Crystal record: Gd3PdRh5In3 (Imm2)

Gd3PdRh5In3 was derived from GdPd2In (Fm-3m) by replacing 83.3% of the Pd by Rh in an ordered pattern.

Method
Structure relaxed by PBEsol in a DFT program. Relaxed separately: the machine-learned potential PET-OMat-S and r2SCAN.

Computing times, on virtual CPUs of a shared AMD EPYC server
Method | k-points | One run
PBEsol | 6×6×6 | 2.2 min on 2 CPUs
r2SCAN | 6×6×6 | 2.6 min on 2 CPUs
PET-OMat-S | n/a | under 1 s on 1 CPU
One run is the wall time to compute the 12-atom cell from scratch, at fixed geometry with those k-points, plus any analysis of its bands, orbitals and charges, which differs between methods.

PBEsol: Without U the 4f levels lie too near the Fermi level. r2SCAN: Without U the 4f levels lie too near the Fermi level. The density of states is a broadened average over interpolated bands, and can be 20% or more from the value at the Fermi level itself. Bulk Gd3PdRh5In3 was computed with parallel spins. At its relaxed geometry under PBEsol, the lower of two antiparallel starts ends within 15 meV per magnetic atom, so the true order is left open.

Structure
The crystal is orthorhombic (Imm2). Its primitive cell in extended XYZ format, in Å:
12
Lattice="0 4.6974 0 0 0 6.5282 7.0492 -2.3487 -3.2641" pbc="T T T"
Rh 4.699 2.349 -1.631
Rh 2.35 0 1.633
Rh 0 2.349 4.896
Rh 4.713 2.349 1.632
Rh 2.336 0 4.896
Pd 0 2.349 1.632
In 2.364 2.349 -0.005
In 0 0 3.274
In 4.685 0 3.259
Gd 0 0 6.504
Gd 4.68 0 0.011
Gd 2.37 2.349 3.275

Stability
At 0 K, PBEsol finds it unstable against strain, though r2SCAN finds no imaginary vibration at the zone centre.

Properties
Method | Formation energy (eV/atom) | Spin moment per atom (μB) | Volume per atom (Å³) | Density of states within 0.4 eV of E_F (states/eV per atom)
PBEsol | −0.692 | 1.78 | 18.01 | 0.56
PET-OMat-S | −0.696 | n/a | 18.93 | n/a
r2SCAN | −0.740 | 1.78 | 18.49 | 0.53

It has no band gap in PBEsol. The hybrid HSE06 in a DFT program has no result, as its electronic state failed the program's own checks.